Relaxed structures: V2CS

One point defect at a time was put into V2CS: C vacancy; S vacancy; V vacancy. The perfect cell has 28 atoms. Its lattice was held, and the atoms relaxed.

V2CS (R-3m), relaxed in r2SCAN:
{"group": "R-3m", "cell": {"a": 3.109, "c": 16.403}, "sites": [["C", "3a", 0, 0, 0], ["S", "3b", 0, 0, 0.5], ["V", "6c", 0, 0, 0.2736]]}

V2CS (R-3m), relaxed in r2SCAN+D3(BJ):
{"group": "R-3m", "cell": {"a": 3.088, "c": 16.346}, "sites": [["C", "3a", 0, 0, 0], ["S", "3b", 0, 0, 0.5], ["V", "6c", 0, 0, 0.2732]]}

A neutral C vacancy in V2CS (R-3m), 28-atom cell, relaxed in r2SCAN:
{"group": "R-3", "cell": {"a": 8.224, "c": 16.403}, "sites": [["C", "18f", 0.0486, 0.8069, 0.6666], ["S", "3b", 0, 0, 0.5], ["S", "18f", 0.0478, 0.8097, 0.165], ["V", "6c", 0, 0, 0.276], ["V", "18f", 0.0436, 0.8057, 0.3919], ["V", "18f", 0.044, 0.8237, 0.9397]]}

A neutral C vacancy in V2CS (R-3m), 28-atom cell, relaxed in PBEsol:
{"group": "R-3", "cell": {"a": 8.061, "c": 16.527}, "sites": [["C", "18f", 0.0488, 0.2403, 0.6664], ["S", "3b", 0, 0, 0.5], ["S", "18f", 0.0456, 0.2369, 0.1662], ["V", "6c", 0, 0, 0.274], ["V", "18f", 0.0451, 0.2392, 0.394], ["V", "18f", 0.0452, 0.2291, 0.9377]]}

A neutral C vacancy in V2CS (R-3m), 28-atom cell, relaxed in r2SCAN+D3(BJ):
{"group": "R-3", "cell": {"a": 8.17, "c": 16.346}, "sites": [["C", "18f", 0.0489, 0.8071, 0.6666], ["S", "3b", 0, 0, 0.5], ["S", "18f", 0.0473, 0.8089, 0.1657], ["V", "6c", 0, 0, 0.2754], ["V", "18f", 0.0439, 0.8235, 0.9393], ["V", "18f", 0.044, 0.8059, 0.3925]]}

A neutral S vacancy in V2CS (R-3m), 28-atom cell, relaxed in r2SCAN:
{"group": "R-3", "cell": {"a": 8.224, "c": 16.403}, "sites": [["C", "3a", 0, 0, 0], ["C", "18f", 0.0445, 0.8073, 0.6646], ["S", "18f", 0.0552, 0.8088, 0.1661], ["V", "6c", 0, 0, 0.2766], ["V", "18f", 0.0447, 0.804, 0.3939], ["V", "18f", 0.0523, 0.815, 0.9399]]}

A neutral S vacancy in V2CS (R-3m), 28-atom cell, relaxed in PBEsol:
{"group": "R-3", "cell": {"a": 8.061, "c": 16.527}, "sites": [["C", "3b", 0, 0, 0.5], ["C", "18f", 0.045, 0.2369, 0.1643], ["S", "18f", 0.0538, 0.2448, 0.6661], ["V", "6c", 0, 0, 0.2253], ["V", "18f", 0.0458, 0.2418, 0.8955], ["V", "18f", 0.0522, 0.2382, 0.4388]]}

A neutral S vacancy in V2CS (R-3m), 28-atom cell, relaxed in r2SCAN+D3(BJ):
{"group": "R-3", "cell": {"a": 8.17, "c": 16.346}, "sites": [["C", "3a", 0, 0, 0], ["C", "18f", 0.0443, 0.807, 0.6647], ["S", "18f", 0.055, 0.8088, 0.1662], ["V", "6c", 0, 0, 0.2757], ["V", "18f", 0.0447, 0.8048, 0.3947], ["V", "18f", 0.0524, 0.8147, 0.9394]]}

A neutral V vacancy in V2CS (R-3m), 28-atom cell, relaxed in r2SCAN:
{"group": "R3", "cell": {"a": 8.224, "c": 16.403}, "sites": [["C", "3a", 0, 0, 0.8568], ["C", "9b", 0.042, 0.805, 0.5234], ["C", "9b", 0.1358, 0.4246, 0.8577], ["S", "3a", 0, 0, 0.3498], ["S", "9b", 0.0542, 0.8062, 0.0184], ["S", "9b", 0.1439, 0.4296, 0.3608], ["V", "3a", 0, 0, 0.5817], ["V", "9b", 0.0292, 0.808, 0.249], ["V", "9b", 0.0507, 0.8139, 0.7975], ["V", "9b", 0.1345, 0.422, 0.1336], ["V", "9b", 0.1555, 0.433, 0.587]]}

A neutral V vacancy in V2CS (R-3m), 28-atom cell, relaxed in PBEsol:
{"group": "R3", "cell": {"a": 8.061, "c": 16.527}, "sites": [["C", "3a", 0, 0, 0.5717], ["C", "9b", 0.0461, 0.2411, 0.2385], ["C", "9b", 0.1389, 0.7107, 0.5717], ["S", "3a", 0, 0, 0.077], ["S", "9b", 0.0491, 0.2376, 0.7357], ["S", "9b", 0.1388, 0.7207, 0.0762], ["V", "3a", 0, 0, 0.8451], ["V", "9b", 0.0459, 0.2427, 0.9632], ["V", "9b", 0.0542, 0.233, 0.5067], ["V", "9b", 0.1429, 0.7015, 0.8454], ["V", "9b", 0.1474, 0.7173, 0.2985]]}

A neutral V vacancy in V2CS (R-3m), 28-atom cell, relaxed in r2SCAN+D3(BJ):
{"group": "R3", "cell": {"a": 8.17, "c": 16.346}, "sites": [["C", "3a", 0, 0, 0.8565], ["C", "9b", 0.0429, 0.8051, 0.5234], ["C", "9b", 0.1368, 0.4255, 0.8573], ["S", "3a", 0, 0, 0.3509], ["S", "9b", 0.0538, 0.8066, 0.0191], ["S", "9b", 0.1441, 0.4293, 0.36], ["V", "3a", 0, 0, 0.5823], ["V", "9b", 0.0308, 0.8085, 0.2495], ["V", "9b", 0.0513, 0.8138, 0.7971], ["V", "9b", 0.1356, 0.4224, 0.133], ["V", "9b", 0.1549, 0.4332, 0.5874]]}
